Relaxed structures: InTe

In InTe, a fraction x of the Te atoms was replaced by Se. Every composition used one cell of 8 atoms with 4 of these sites, and the atoms and the lattice relaxed.

In2TeSe (P4/mmm), relaxed in PBEsol:
{"group": "P4/mmm", "cell": {"a": 4.238, "c": 6.008}, "sites": [["In", "1a", 0, 0, 0], ["In", "1d", 0.5, 0.5, 0.5], ["Se", "1c", 0.5, 0.5, 0], ["Te", "1b", 0, 0, 0.5]]}
